Relaxed structures: Fe8GaN4

In Fe8GaN4, every N atom was replaced by C or P. Each began in the structure of Fe8GaN4, and the atoms and the lattice relaxed within its symmetry.

Fe8GaN4 (I4/m), spin-polarized, unstable to distortion according to a learned potential, relaxed in PBEsol:
{"group": "I4/m", "cell": {"a": 9.238, "c": 2.822}, "sites": [["Fe", "8h", 0.0441, 0.6649, 0], ["Fe", "8h", 0.1411, 0.1815, 0.5], ["Ga", "2a", 0, 0, 0], ["N", "8h", 0.1516, 0.33, 0]]}

Fe8GaC4 (I4/m), held on the lattice of Fe8GaN4, spin-polarized, relaxed in PBEsol:
{"group": "I4/m", "cell": {"a": 9.238, "c": 2.822}, "sites": [["C", "8h", 0.1519, 0.3228, 0], ["Fe", "8h", 0.0472, 0.6663, 0], ["Fe", "8h", 0.1391, 0.1799, 0.5], ["Ga", "2a", 0, 0, 0]]}
